Relaxed structures: CuIrCl6

One point defect at a time was put into CuIrCl6: Cl vacancy (1-fold site); Ir vacancy. The perfect cell has 32 atoms. Its lattice was held, and the atoms relaxed.

CuIrCl6 (C2/m), spin-polarized, relaxed in r2SCAN+D3(BJ):
{"group": "C2/m", "cell": {"a": 6.167, "b": 10.288, "c": 6.174, "beta": 113.32}, "sites": [["Cl", "4i", 0.2211, 0.5, 0.2778], ["Cl", "8j", 0.2428, 0.1525, 0.244], ["Cu", "2a", 0, 0, 0], ["Ir", "2d", 0, 0.5, 0.5]]}

CuIrCl6 (C2/m), spin-polarized, relaxed in rVV10:
{"group": "C2/m", "cell": {"a": 6.258, "b": 10.129, "c": 6.249, "beta": 113.18}, "sites": [["Cl", "4i", 0.2214, 0.5, 0.2767], ["Cl", "8j", 0.2441, 0.1578, 0.2446], ["Cu", "2a", 0, 0, 0], ["Ir", "2d", 0, 0.5, 0.5]]}

A neutral Ir vacancy in CuIrCl6 (C2/m), 32-atom cell, spin-polarized, relaxed in r2SCAN+D3(BJ):
{"group": "C2/m", "cell": {"a": 15.837, "b": 10.288, "c": 11.411, "beta": 129.29}, "sites": [["Cl", "4i", 0.0826, 0, 0.7049], ["Cl", "4i", 0.0912, 0.5, 0.1969], ["Cl", "4i", 0.1686, 0, 0.0666], ["Cl", "4i", 0.1934, 0.5, 0.5541], ["Cl", "8j", 0.0593, 0.1541, 0.1877], ["Cl", "8j", 0.0667, 0.3529, 0.7014], ["Cl", "8j", 0.1798, 0.1543, 0.5639], ["Cl", "8j", 0.185, 0.3504, 0.049], ["Cu", "4i", 0.1226, 0.5, 0.8672], ["Cu", "4i", 0.1442, 0, 0.385], ["Ir", "2a", 0, 0, 0], ["Ir", "4i", 0.2456, 0, 0.7528]]}

A neutral Ir vacancy in CuIrCl6 (C2/m), 32-atom cell, spin-polarized, relaxed in rVV10:
{"group": "C2/m", "cell": {"a": 16.028, "b": 10.129, "c": 11.567, "beta": 129.14}, "sites": [["Cl", "4i", 0.0843, 0, 0.7103], ["Cl", "4i", 0.0912, 0.5, 0.1989], ["Cl", "4i", 0.1702, 0, 0.0692], ["Cl", "4i", 0.1874, 0.5, 0.5492], ["Cl", "8j", 0.0585, 0.1589, 0.1875], ["Cl", "8j", 0.0657, 0.3472, 0.6968], ["Cl", "8j", 0.1794, 0.1594, 0.5657], ["Cl", "8j", 0.183, 0.3453, 0.0466], ["Cu", "4i", 0.1209, 0.5, 0.863], ["Cu", "4i", 0.1487, 0, 0.3876], ["Ir", "2a", 0, 0, 0], ["Ir", "4i", 0.2462, 0, 0.7546]]}
